Relaxed structures: Na3SeF

In Na3SeF, every Na atom was replaced by Li or Rb. Each began in the structure of Na3SeF, and the atoms and the lattice relaxed within its symmetry.

Na3SeF (Pm-3m), relaxed in HSE06 (VASP):
{"group": "Pm-3m", "cell": {"a": 4.503}, "sites": [["F", "1b", 0.5, 0.5, 0.5], ["Na", "3c", 0, 0.5, 0.5], ["Se", "1a", 0, 0, 0]]}

Na3SeF (Pm-3m), relaxed in PBEsol (VASP):
{"group": "Pm-3m", "cell": {"a": 4.491}, "sites": [["F", "1b", 0.5, 0.5, 0.5], ["Na", "3c", 0, 0.5, 0.5], ["Se", "1a", 0, 0, 0]]}

Na3SeF (Pm-3m), relaxed in r2SCAN (VASP):
{"group": "Pm-3m", "cell": {"a": 4.47}, "sites": [["F", "1b", 0.5, 0.5, 0.5], ["Na", "3c", 0, 0.5, 0.5], ["Se", "1a", 0, 0, 0]]}

Na3SeF (Pm-3m), relaxed in LDA (GPAW):
{"group": "Pm-3m", "cell": {"a": 4.397}, "sites": [["F", "1b", 0.5, 0.5, 0.5], ["Na", "3c", 0, 0.5, 0.5], ["Se", "1a", 0, 0, 0]]}

Na3SeF (Pm-3m), relaxed in GAM (VASP):
{"group": "Pm-3m", "cell": {"a": 4.603}, "sites": [["F", "1b", 0.5, 0.5, 0.5], ["Na", "3c", 0, 0.5, 0.5], ["Se", "1a", 0, 0, 0]]}

Na3SeF (Pm-3m), relaxed in r2SCAN+D3(BJ) (GPAW):
{"group": "Pm-3m", "cell": {"a": 4.445}, "sites": [["F", "1b", 0.5, 0.5, 0.5], ["Na", "3c", 0, 0.5, 0.5], ["Se", "1a", 0, 0, 0]]}

Na3SeF (Pm-3m), relaxed in PBEsol+D3 (SIESTA):
{"group": "Pm-3m", "cell": {"a": 4.458}, "sites": [["F", "1b", 0.5, 0.5, 0.5], ["Na", "3c", 0, 0.5, 0.5], ["Se", "1a", 0, 0, 0]]}

Li3SeF (Pm-3m), relaxed in HSE06 (VASP):
{"group": "Pm-3m", "cell": {"a": 3.958}, "sites": [["F", "1b", 0.5, 0.5, 0.5], ["Li", "3c", 0, 0.5, 0.5], ["Se", "1a", 0, 0, 0]]}

Li3SeF (Pm-3m), relaxed in PBEsol (VASP):
{"group": "Pm-3m", "cell": {"a": 3.946}, "sites": [["F", "1b", 0.5, 0.5, 0.5], ["Li", "3c", 0, 0.5, 0.5], ["Se", "1a", 0, 0, 0]]}

Li3SeF (Pm-3m), relaxed in r2SCAN (VASP):
{"group": "Pm-3m", "cell": {"a": 3.95}, "sites": [["F", "1b", 0.5, 0.5, 0.5], ["Li", "3c", 0, 0.5, 0.5], ["Se", "1a", 0, 0, 0]]}

Li3SeF (Pm-3m), relaxed in LDA (GPAW):
{"group": "Pm-3m", "cell": {"a": 3.905}, "sites": [["F", "1b", 0.5, 0.5, 0.5], ["Li", "3c", 0, 0.5, 0.5], ["Se", "1a", 0, 0, 0]]}

Li3SeF (Pm-3m), relaxed in GAM (VASP):
{"group": "Pm-3m", "cell": {"a": 4.064}, "sites": [["F", "1b", 0.5, 0.5, 0.5], ["Li", "3c", 0, 0.5, 0.5], ["Se", "1a", 0, 0, 0]]}

Li3SeF (Pm-3m), relaxed in r2SCAN+D3(BJ) (GPAW):
{"group": "Pm-3m", "cell": {"a": 3.947}, "sites": [["F", "1b", 0.5, 0.5, 0.5], ["Li", "3c", 0, 0.5, 0.5], ["Se", "1a", 0, 0, 0]]}

Li3SeF (Pm-3m), relaxed in PBEsol+D3 (SIESTA):
{"group": "Pm-3m", "cell": {"a": 3.914}, "sites": [["F", "1b", 0.5, 0.5, 0.5], ["Li", "3c", 0, 0.5, 0.5], ["Se", "1a", 0, 0, 0]]}

Rb3SeF (Pm-3m), unstable to distortion according to a learned potential, relaxed in HSE06 (VASP):
{"group": "Pm-3m", "cell": {"a": 5.41}, "sites": [["F", "1b", 0.5, 0.5, 0.5], ["Rb", "3c", 0, 0.5, 0.5], ["Se", "1a", 0, 0, 0]]}

Rb3SeF (Pm-3m), unstable to distortion according to a learned potential, relaxed in PBEsol (VASP):
{"group": "Pm-3m", "cell": {"a": 5.336}, "sites": [["F", "1b", 0.5, 0.5, 0.5], ["Rb", "3c", 0, 0.5, 0.5], ["Se", "1a", 0, 0, 0]]}

Rb3SeF (Pm-3m), unstable to distortion according to a learned potential, relaxed in r2SCAN (VASP):
{"group": "Pm-3m", "cell": {"a": 5.377}, "sites": [["F", "1b", 0.5, 0.5, 0.5], ["Rb", "3c", 0, 0.5, 0.5], ["Se", "1a", 0, 0, 0]]}

Rb3SeF (Pm-3m), unstable to distortion according to a learned potential, relaxed in LDA (GPAW):
{"group": "Pm-3m", "cell": {"a": 5.213}, "sites": [["F", "1b", 0.5, 0.5, 0.5], ["Rb", "3c", 0, 0.5, 0.5], ["Se", "1a", 0, 0, 0]]}

Rb3SeF (Pm-3m), unstable to distortion according to a learned potential, relaxed in GAM (VASP):
{"group": "Pm-3m", "cell": {"a": 5.482}, "sites": [["F", "1b", 0.5, 0.5, 0.5], ["Rb", "3c", 0, 0.5, 0.5], ["Se", "1a", 0, 0, 0]]}

Rb3SeF (Pm-3m), unstable to distortion according to a learned potential, relaxed in r2SCAN+D3(BJ) (GPAW):
{"group": "Pm-3m", "cell": {"a": 5.333}, "sites": [["F", "1b", 0.5, 0.5, 0.5], ["Rb", "3c", 0, 0.5, 0.5], ["Se", "1a", 0, 0, 0]]}

Rb3SeF (Pm-3m), unstable to distortion according to a learned potential, relaxed in PBEsol+D3 (SIESTA):
{"group": "Pm-3m", "cell": {"a": 5.321}, "sites": [["F", "1b", 0.5, 0.5, 0.5], ["Rb", "3c", 0, 0.5, 0.5], ["Se", "1a", 0, 0, 0]]}
